Relaxed structures: Ga3AlAs2Sb2

In Ga3AlAs2Sb2, every As atom was replaced by N or P. Each began in the structure of Ga3AlAs2Sb2, and the atoms and the lattice relaxed within its symmetry.

Ga3AlN2Sb2 (Pmm2), unstable to distortion according to a learned potential, relaxed in PBE (VASP):
{"group": "Pmm2", "cell": {"a": 3.283, "b": 4.054, "c": 11.55}, "sites": [["Al", "1a", 0, 0, 0.5436], ["Ga", "1a", 0, 0, 0.0357], ["Ga", "1d", 0.5, 0.5, 0.1952], ["Ga", "1d", 0.5, 0.5, 0.6901], ["N", "1c", 0.5, 0, 0.1311], ["N", "1c", 0.5, 0, 0.6267], ["Sb", "1b", 0, 0.5, 0.391], ["Sb", "1b", 0, 0.5, 0.8866]]}

Ga3AlP2Sb2 (Pmm2), relaxed in PBE (VASP):
{"group": "Pmm2", "cell": {"a": 4.137, "b": 4.141, "c": 11.761}, "sites": [["Al", "1a", 0, 0, 0.5143], ["Ga", "1a", 0, 0, 0.0132], ["Ga", "1d", 0.5, 0.5, 0.2368], ["Ga", "1d", 0.5, 0.5, 0.7369], ["P", "1c", 0.5, 0, 0.1249], ["P", "1c", 0.5, 0, 0.624], ["Sb", "1b", 0, 0.5, 0.3749], ["Sb", "1b", 0, 0.5, 0.875]]}

Ga3AlP2Sb2 (Pmm2), held on the lattice of Ga3AlAs2Sb2, relaxed in PBE (VASP):
{"group": "Pmm2", "cell": {"a": 4.236, "b": 4.243, "c": 11.95}, "sites": [["Al", "1a", 0, 0, 0.5139], ["Ga", "1a", 0, 0, 0.0127], ["Ga", "1d", 0.5, 0.5, 0.2374], ["Ga", "1d", 0.5, 0.5, 0.737], ["P", "1c", 0.5, 0, 0.125], ["P", "1c", 0.5, 0, 0.6237], ["Sb", "1b", 0, 0.5, 0.3754], ["Sb", "1b", 0, 0.5, 0.8749]]}
